Pd4AuCuSn2 (Amm2)

Pd4AuCuSn2 was modelled from Ni4AuCuSn2 (Amm2; itself made from Ni3Sn by substitution) by replacing Ni by Pd.

Method
The geometry is from PBEsol (VASP, 500 eV cutoff) under symmetry constraints. Values from the machine-learned potential PET-OMat-S and r2SCAN (GPAW) follow a separate relaxation.

Computing times, on virtual CPUs of a shared server
Method | k-points | One run
PBEsol (VASP) | 8×7×7 | not given
r2SCAN (GPAW) | 8×7×7 | 10 min on 8 CPUs
PET-OMat-S | n/a | under 1 s on 1 CPU
One run is the wall time to compute the 8-atom cell from scratch, at fixed geometry with those k-points, plus any analysis of its bands, orbitals and charges, which differs between methods.

The density of states is a broadened average over interpolated bands, and can be 20% or more from the value at the Fermi level itself.

Structure
The crystal is orthorhombic (Amm2). Its primitive cell in extended XYZ format, in Å:
8
Lattice="4.6126 0 0 0 4.7926 -2.8651 0 4.7926 2.8651" pbc="T T T"
Pd 2.306 3.869 1.443
Pd 0 5.686 1.401
Pd 2.306 3.869 -1.443
Pd 0 5.686 -1.401
Cu 0 8.175 0
Sn 2.306 6.322 0
Sn 0 3.293 0
Au 2.306 1.44 0

Properties
Property | PBEsol | PET-OMat-S | r2SCAN
Formation energy (eV/atom) | −0.384 | −0.363 | n/a
Volume per atom (Å³) | 15.83 | 16.61 | 16.30
Bulk modulus (GPa) | n/a | 133 | n/a
Density of states at E_F (states/eV per atom) | 0.41 | n/a | 0.41

It has no band gap in PBEsol.

Stability
At 0 K, PET-OMat-S finds no imaginary vibration in a supercell of 64 atoms.